Relaxed structures: Mo3Al

Superlattices of Mo3Al and Mo3Pt were built with (001) interfaces. Each has n planes of Al and then n of Pt, and n was varied. Each stands free: its atoms and lattice relaxed, so the two kinds of layer share one in-plane lattice. The two pure crystals are given unstrained, in the same structure.

Mo3Al (Pm-3n), relaxed in r2SCAN (VASP):
{"group": "Pm-3n", "cell": {"a": 4.949}, "sites": [["Al", "2a", 0, 0, 0], ["Mo", "6c", 0, 0.5, 0.25]]}

Mo6AlPt (Pm-3), 1 + 1 superlattice, relaxed in r2SCAN (VASP):
{"group": "Pm-3", "cell": {"a": 4.972}, "sites": [["Al", "1b", 0.5, 0.5, 0.5], ["Mo", "6f", 0, 0.5, 0.2545], ["Pt", "1a", 0, 0, 0]]}

Mo6AlPt (Pm-3), 1 + 1 superlattice, relaxed in PBEsol (VASP):
{"group": "Pm-3", "cell": {"a": 4.943}, "sites": [["Al", "1b", 0.5, 0.5, 0.5], ["Mo", "6f", 0, 0.5, 0.2541], ["Pt", "1a", 0, 0, 0]]}

Mo6AlPt (P-4m2), 2 + 2 superlattice, relaxed in r2SCAN (VASP):
{"group": "P-4m2", "cell": {"a": 4.971, "c": 9.957}, "sites": [["Al", "2g", 0, 0.5, 0.6229], ["Mo", "1b", 0.5, 0.5, 0], ["Mo", "1c", 0.5, 0.5, 0.5], ["Mo", "2f", 0.5, 0.5, 0.2524], ["Mo", "4j", 0, 0.2463, 0.3754], ["Mo", "4j", 0, 0.253, 0.8724], ["Pt", "2g", 0, 0.5, 0.126]]}

Mo6AlPt (P-4m2), 2 + 2 superlattice, relaxed in PBEsol (VASP):
{"group": "P-4m2", "cell": {"a": 4.94, "c": 9.899}, "sites": [["Al", "2g", 0, 0.5, 0.6232], ["Mo", "1b", 0.5, 0.5, 0], ["Mo", "1c", 0.5, 0.5, 0.5], ["Mo", "2f", 0.5, 0.5, 0.2526], ["Mo", "4j", 0, 0.2468, 0.3752], ["Mo", "4j", 0, 0.2529, 0.8731], ["Pt", "2g", 0, 0.5, 0.1265]]}

Mo3Pt (Pm-3n), relaxed in r2SCAN (VASP):
{"group": "Pm-3n", "cell": {"a": 4.989}, "sites": [["Mo", "6c", 0, 0.5, 0.25], ["Pt", "2a", 0, 0, 0]]}
